Computed properties of Ag2CuSn9 (C2/m)

Ag2CuSn9 was derived from Ag2CuIn9 (C2/m; itself made from AgIn3 by substitution) by replacing In by Sn.

How was it computed?
The DFT code relaxed the cell in PBEsol, with the DFT code's soft PAW datasets, plane waves to 420 eV, Gaussian smearing of 0.1 eV. That geometry also served for the hybrid HISS+SOC.

Computing times, on virtual CPUs of a shared AMD EPYC server
Method | k-points | One run
PBEsol | 5×5×6 | 1.8 min on 1 CPU
HISS+SOC | 5×5×6 | 8.8 min on 16 CPUs
One run is the wall time to compute the 12-atom cell from scratch, at fixed geometry with those k-points, plus any analysis of its bands, orbitals and charges, which differs between methods.

A machine-learned potential finds that this structure, once disturbed, distorts and gains at least 35 meV per atom. HISS+SOC tends to make a metal's bands too wide and its moments too large, so a GGA is often nearer to measurement. HISS is a doubly range-separated hybrid on PBE, with exact exchange only at middle range. The density of states is a broadened average over interpolated bands, and can be 20% or more from the value at the Fermi level itself.

Where are the atoms?
The crystal is monoclinic (C2/m). Its primitive cell in POSCAR format:
Ag2CuSn9
1.0
8.6084 -3.6532 0.2121
8.6084 3.6532 0.2121
-0.2371 0 4.5988
Cu Ag Sn
1 2 9
Direct
0.5 0.5 0
0.825 0.825 0.8828
0.175 0.175 0.1172
0.391 0.9506 0.6204
0.609 0.0494 0.3796
0.654 0.654 0.101
0.0494 0.609 0.3796
0.29 0.71 0.5
0.346 0.346 0.899
0.71 0.29 0.5
0.9506 0.391 0.6204
0 0 0

What does the calculation predict?
Property | Method and value
Formation energy (eV/atom) | PBEsol gives 0.065
Volume per atom (Å³) | PBEsol gives 24.13
Density of states within 0.4 eV of E_F (states/eV per atom) | PBEsol gives 0.46, HISS+SOC gives 0.37
Highest phonon at Γ (cm⁻¹) | PBEsol gives 162

It has no band gap in PBEsol, and the states at the Fermi level are mainly Sn p. It has none in HISS+SOC either. r2SCAN in a DFT program has no result, as its relaxation didn't settle in 14 steps. The hybrid HSE06 in a DFT program has no result, as its relaxation didn't settle in 14 steps.

What is known of its stability?
At 0 K, PBEsol finds a vibration that is very soft or unstable. In PBEsol it is unstable against its elements.